Relaxed structures: MgMoO4

In MgMoO4, one Mg atom in 4 (site 2 of 2) was replaced by Sb, Au or Bi. All runs used one cell of 24 atoms, in which the atoms and the lattice relaxed.

Au substituting for Mg (site 2 of 2) in MgMoO4 (C2/m), 1 in 4, spin-polarized, relaxed in HSE06:
24
Lattice="5.2084 -4.5934 -0.0125 5.2084 4.5934 -0.0125 -1.9909 0 7.0183" pbc="T T T"
O 1.232 0 0.02
O 6.478 -1.419 0.2
O 6.478 1.419 0.2
Mo 7.349 0 0.65
O 5.115 -3.214 2.164
O 5.115 3.214 2.164
O 7.553 0 2.39
Au 1.577 0 2.503
O 3.176 -1.345 2.741
O 3.176 1.345 2.741
Mo 4.324 -2.351 3.543
Mo 4.324 2.351 3.543
O 5.536 -1.379 4.288
O 5.536 1.379 4.288
Mg 7.063 0 4.428
O 0.663 0 4.691
O 3.354 -3.17 4.806
O 3.354 3.17 4.806
Mo 0.931 0 6.393
O 1.771 -1.46 6.832
O 6.954 0 6.759
O 1.771 1.46 6.832
Mg 3.145 -2.942 6.976
Mg 3.145 2.942 6.976

Au substituting for Mg (site 2 of 2) in MgMoO4 (C2/m), 1 in 4, spin-polarized, relaxed in PBEsol:
24
Lattice="5.2068 -4.5334 -0.1187 5.2068 4.5334 -0.1187 -2.1325 0 6.9986" pbc="T T T"
O 1.24 0 -0.002
O 6.498 -1.417 0.121
O 6.498 1.417 0.121
Mo 7.401 0 0.547
O 5.117 -3.177 2.008
O 5.117 3.177 2.008
O 7.659 0 2.307
Au 1.571 0 2.464
O 3.137 -1.373 2.593
O 3.137 1.373 2.593
Mo 4.256 -2.412 3.444
Mo 4.256 2.412 3.444
O 5.448 -1.389 4.186
O 5.448 1.389 4.186
Mg 6.961 0 4.297
O 0.306 0 4.497
O 3.208 -3.092 4.76
O 3.208 3.092 4.76
Mo 0.733 0 6.221
O 1.603 -1.457 6.632
O 6.828 0 6.567
O 1.603 1.457 6.632
Mg 3.004 -2.892 6.874
Mg 3.004 2.892 6.874

Au substituting for Mg (site 2 of 2) in MgMoO4 (C2/m), 1 in 4, spin-polarized, relaxed in r2SCAN:
24
Lattice="5.2243 -4.5492 -0.0825 5.2243 4.5492 -0.0825 -2.0915 0 6.9818" pbc="T T T"
O 1.233 0 0.008
O 6.506 -1.422 0.138
O 6.506 1.422 0.138
Mo 7.399 0 0.573
O 5.13 -3.189 2.046
O 5.13 3.189 2.046
O 7.638 0 2.329
Au 1.589 0 2.47
O 3.182 -1.357 2.629
O 3.182 1.357 2.629
Mo 4.305 -2.389 3.472
Mo 4.305 2.389 3.472
O 5.512 -1.389 4.219
O 5.512 1.389 4.219
Mg 7.022 0 4.335
O 0.405 0 4.54
O 3.266 -3.114 4.765
O 3.266 3.114 4.765
Mo 0.794 0 6.26
O 6.889 0 6.604
O 1.658 -1.461 6.678
O 1.658 1.461 6.678
Mg 3.054 -2.907 6.886
Mg 3.054 2.907 6.886
